Relaxed structures: Mo6SnS8

One point defect at a time was put into Mo6SnS8: S vacancy (3-fold site); Sn-on-Mo antisite; H interstitial. The perfect cell has 30 atoms. Its lattice was held, and the atoms relaxed.

Mo6SnS8 (R-3), relaxed in PBE:
{"group": "R-3", "cell": {"a": 9.263, "c": 11.45}, "sites": [["Mo", "18f", 0.0152, 0.1748, 0.4012], ["S", "6c", 0, 0, 0.2415], ["S", "18f", 0.0092, 0.3781, 0.251], ["Sn", "3a", 0, 0, 0]]}

A neutral S vacancy (3-fold site) in Mo6SnS8 (R-3), 30-atom cell, relaxed in PBE:
{"group": "R3", "cell": {"a": 9.263, "c": 22.899}, "sites": [["Mo", "9b", 0.0157, 0.1748, 0.799], ["Mo", "9b", 0.0173, 0.1747, 0.2975], ["Mo", "9b", 0.1725, 0.6792, 0.3673], ["Mo", "9b", 0.1742, 0.6829, 0.8673], ["S", "3a", 0, 0, 0.121], ["S", "3a", 0, 0, 0.6201], ["S", "3a", 0, 0, 0.8788], ["S", "9b", 0.0073, 0.3796, 0.8743], ["S", "9b", 0.0107, 0.3704, 0.3745], ["S", "9b", 0.0447, 0.7017, 0.459], ["S", "9b", 0.0482, 0.7059, 0.9599], ["Sn", "3a", 0, 0, 0.5045], ["Sn", "3a", 0, 0, 0.9996]]}

A neutral Sn-on-Mo antisite in Mo6SnS8 (R-3), 30-atom cell, relaxed in PBE:
30
Lattice="-9.263 0 0 4.6315 -8.022 0 4.6315 -2.674 7.6331" pbc="T T T"
Mo -5.511 -3.927 0.753
Mo -3.054 -2.813 0.807
Mo -5.274 -1.256 0.813
S -3.485 -5.293 0.893
S -7.442 -2.332 0.854
S 0.047 -5.226 1.023
S -2.736 -0.529 1.215
S 4.564 -8.011 2.772
S 2.918 -4.989 2.832
S -1.223 -8.089 2.915
Mo -4.013 -4.071 2.999
S -1.83 -3.009 2.967
Mo -6.203 -2.561 2.984
Mo -3.799 -1.405 3.124
Sn -0.031 -5.353 3.839
S 1.101 -2.688 4.538
Mo 3.706 -9.267 4.619
Mo 6.117 -8.099 4.59
Mo 3.926 -6.603 4.592
S -2.972 -5.68 4.673
S 1.761 -7.69 4.775
S -4.731 -2.738 4.872
S -1.744 -8.196 6.612
S 0.06 -5.302 6.602
S 3.456 -5.405 6.701
S 2.771 -10.368 6.757
Mo 3.151 -7.901 6.807
Mo 5.528 -6.614 6.794
Sn 5.465 -9.77 7.008
Sn 0.212 -10.599 7.58

A neutral H interstitial in Mo6SnS8 (R-3), 30-atom cell, relaxed in PBE:
31
Lattice="-9.263 0 0 4.6315 -8.022 0 4.6315 -2.674 7.6331" pbc="T T T"
Mo -5.464 -3.903 0.792
Mo -3.053 -2.761 0.765
Mo -5.268 -1.254 0.764
S -3.433 -5.229 0.933
S -7.456 -2.371 0.925
S -2.944 -0.329 0.908
S 0.002 -5.344 1.019
S 4.632 -7.965 2.743
S -1.156 -8.054 2.84
S 2.978 -4.939 2.876
S -1.768 -2.917 2.859
Mo -3.939 -4.018 3.026
Mo -6.162 -2.5 3.022
Mo -3.732 -1.346 3.012
Sn 0.118 -5.144 3.769
Mo 6.189 -8.105 4.53
Mo 3.759 -9.255 4.576
Mo 3.981 -6.58 4.588
S 1.807 -7.687 4.736
S -2.943 -5.686 4.726
S 1.169 -2.569 4.707
S -4.624 -2.613 4.856
H -1.233 -8.217 5.523
S 0.037 -5.338 6.564
S 2.962 -10.304 6.669
S 3.478 -5.386 6.682
Mo 5.305 -9.411 6.801
S 7.442 -8.31 6.829
Mo 3.091 -7.877 6.836
Mo 5.519 -6.729 6.812
Sn -4.433 -2.945 7.617
